Co10Ni5Pt (Immm)

This crystal was built from Co5Pt3 (Cmmm) by replacing 83.3% of the Pt by Ni in an ordered pattern.

Method
Structure relaxed by r2SCAN in the program VASP. Also run on that structure: N12 (VASP). Relaxed separately: PBEsol (VASP) and the machine-learned potential MACE-MPA-0.

Computing times, on virtual CPUs of a shared Intel Xeon server
Method | k-points | One run
r2SCAN (VASP) | 6×6×6 | not given
PBEsol (VASP) | 6×6×6 | not given
N12 (VASP) | 6×6×6 | not given
MACE-MPA-0 | n/a | under 1 s on 1 CPU
PBEsol+DMFT (w2dynamics) | 6×6×6 | 19 min on 16 CPUs
One run is the wall time to compute the 16-atom cell from scratch, at fixed geometry with those k-points, plus any analysis of its bands, orbitals and charges, which differs between methods. DMFT's k-points and times are for primitive cells, which can have fewer atoms, and one run covers its bands and all the iterations of its loop.

r2SCAN tends to overstate a metal's moments. N12 is a nonseparable gradient functional of the Minnesota family, fitted to molecules and solids. The density of states is a broadened average over interpolated bands, and can be 20% or more from the value at the Fermi level itself. The spins were started parallel, and another order may lie lower.

Structure
data_Co10Ni5Pt
_symmetry_space_group_name_H-M 'Immm'
_symmetry_Int_Tables_number 71
_cell_length_a 7.001
_cell_length_b 7.029
_cell_length_c 7.163
_cell_angle_alpha 90
_cell_angle_beta 90
_cell_angle_gamma 90
loop_
_atom_site_label
_atom_site_fract_x
_atom_site_fract_y
_atom_site_fract_z
Co1 0 0 0
Co2 0.5 0 0
Co3 0 0.2551 0.2465
Co4 0.2548 0 0.2439
Pt1 0 0 0.5
Ni1 0 0.5 0
Ni2 0.2448 0.2488 0

Properties
Formation energy (eV/atom): r2SCAN gives −0.034, PBEsol gives −0.004, MACE-MPA-0 gives −0.001
Spin moment per atom (μB): r2SCAN gives 1.40, PBEsol gives 1.27, N12 gives 1.21
Volume per atom (Å³): r2SCAN gives 11.02, PBEsol gives 10.72, MACE-MPA-0 gives 11.31
Bulk modulus (GPa): MACE-MPA-0 gives 221
Density of states within 0.4 eV of E_F (states/eV per atom): r2SCAN gives 0.89, PBEsol gives 1.11, N12 gives 1.19

It has no band gap in r2SCAN, and the states at the Fermi level are mainly Co d and Ni d. Dynamical mean-field theory (PBEsol+DMFT in w2dynamics; U = 7.3 eV and J = 0.88 eV on Co d; U = 8.5 eV and J = 0.93 eV on Ni d) describes the paramagnet at 600 K. Such results depend on U and J. The paramagnet is a metal whose quasiparticles are damped, so its mass enhancement is rough. It has a mass enhancement of 2.7 and unscreened d moments of up to 1.1 μB.

Stability
At 0 K, MACE-MPA-0 finds no imaginary vibration at the zone centre.